Computed properties of Ba2SrSc (Pmmm)

Ba2SrSc was built from Ba2SrCa (Pmmm) by replacing Ca by Sc.

How was it computed?
Structure relaxed by PBEsol in our DFT code. Relaxed separately: the machine-learned potential PET-MAD-S 1.6.

Computing times, on virtual CPUs of a shared AMD EPYC server
Method | k-points | One run
PBEsol (our DFT code) | 8×6×6 | 26 s on 1 CPU
r2SCAN (our DFT code) | 8×6×6 | 66 s on 1 CPU
TM (VASP) | 8×6×6 | not given
PET-MAD-S 1.6 | n/a | under 1 s on 1 CPU
One run is the wall time to compute the 4-atom cell from scratch, at fixed geometry with those k-points, plus any analysis of its bands, orbitals and charges, which differs between methods.

A machine-learned potential finds that this structure, once disturbed, distorts and gains at least 11 meV per atom. The plasma energy is the unscreened one, from the bands' slopes on the Fermi surface, which was sampled on a fine grid of its own, and not on the k-mesh. It is not the plasmon's energy, which is shifted by transitions between bands. Among metals that have been measured, Drude fits to optical data mostly come within 10% of such values for simple and noble metals. They are up to about 40% lower for transition metals and their compounds, and lower still for strongly correlated ones. The mean over directions is a root mean square. The product ρλ of resistivity and mean free path follows from the Fermi surface alone, which was sampled on a fine grid of its own, and not on the k-mesh. It assumes one mean free path λ for all electrons, and gives neither ρ nor λ by itself. The smaller it is, the less resistivity a thin film's or wire's surfaces add. As a guide to real films it is rough: among metals that have been measured, fits to resistivity against thickness match it for some, and are larger for most, at times tenfold. The mean over directions is a harmonic one.

Where are the atoms?
data_Ba2SrSc
_symmetry_space_group_name_H-M 'Pmmm'
_symmetry_Int_Tables_number 47
_cell_length_a 4.518
_cell_length_b 6.187
_cell_length_c 6.21
_cell_angle_alpha 90
_cell_angle_beta 90
_cell_angle_gamma 90
loop_
_atom_site_label
_atom_site_fract_x
_atom_site_fract_y
_atom_site_fract_z
Sc1 0 0.5 0.5
Sr1 0.5 0 0.5
Ba1 0 0 0
Ba2 0.5 0.5 0

What is known of its stability?
At 0 K, PBEsol finds no imaginary vibration at the zone centre, though PET-MAD-S 1.6 finds it unstable, with imaginary vibration in a supercell of 32 atoms (down to 53i cm⁻¹). In PBEsol it is unstable against its elements.

What does the calculation predict?
Formation energy (eV/atom): PBEsol gives 0.292, PET-MAD-S 1.6 gives 0.344
Volume per atom (Å³): PBEsol gives 43.40, PET-MAD-S 1.6 gives 47.06
Drude plasma energy (mean over directions), in eV: PBEsol gives 2.51
Resistivity times mean free path, ρλ (mean over directions), in 10⁻¹⁶ Ω m²: PBEsol gives 26.4

It has no band gap in PBEsol. Local-orbital LDA in the program SIESTA disagrees on the volume per atom, giving 39.61 Å³. The hybrid HSE06 in our DFT code has no result, as it relaxes the parent to another structure.